Relaxed structures: CuZn

Biaxial strain was applied to CuZn in the (111) plane. Positive strain is tensile. The atoms and the rest of the lattice relaxed, so that the only stress is the imposed one.

CuZn (Pm-3m), -1% biaxial strain in the (111) plane, relaxed in PBE (VASP):
{"group": "R-3m", "cell": {"a": 4.158, "c": 5.171}, "sites": [["Cu", "3a", 0, 0, 0], ["Zn", "3b", 0, 0, 0.5]]}

CuZn (Pm-3m), -1% biaxial strain in the (111) plane, relaxed in r2SCAN (our DFT code):
{"group": "R-3m", "cell": {"a": 4.088, "c": 5.084}, "sites": [["Cu", "3a", 0, 0, 0], ["Zn", "3b", 0, 0, 0.5]]}

CuZn (Pm-3m), +1% biaxial strain in the (111) plane, relaxed in PBE (VASP):
{"group": "R-3m", "cell": {"a": 4.242, "c": 5.113}, "sites": [["Cu", "3a", 0, 0, 0], ["Zn", "3b", 0, 0, 0.5]]}

CuZn (Pm-3m), +1% biaxial strain in the (111) plane, relaxed in r2SCAN (our DFT code):
{"group": "R-3m", "cell": {"a": 4.171, "c": 5.028}, "sites": [["Cu", "3a", 0, 0, 0], ["Zn", "3b", 0, 0, 0.5]]}

CuZn (Pm-3m), +2% biaxial strain in the (111) plane, relaxed in PBE (VASP):
{"group": "R-3m", "cell": {"a": 4.284, "c": 5.091}, "sites": [["Cu", "3a", 0, 0, 0], ["Zn", "3b", 0, 0, 0.5]]}

CuZn (Pm-3m), +2% biaxial strain in the (111) plane, relaxed in r2SCAN (our DFT code):
{"group": "R-3m", "cell": {"a": 4.212, "c": 5.004}, "sites": [["Cu", "3a", 0, 0, 0], ["Zn", "3b", 0, 0, 0.5]]}

CuZn (Pm-3m), +2% biaxial strain in the (111) plane, other dimensions held, relaxed in PBE (VASP):
{"group": "R-3m", "cell": {"a": 4.284, "c": 5.144}, "sites": [["Cu", "3a", 0, 0, 0], ["Zn", "3b", 0, 0, 0.5]]}

CuZn (Pm-3m), +2% biaxial strain in the (111) plane, other dimensions held, relaxed in r2SCAN (our DFT code):
{"group": "R-3m", "cell": {"a": 4.212, "c": 5.058}, "sites": [["Cu", "3a", 0, 0, 0], ["Zn", "3b", 0, 0, 0.5]]}
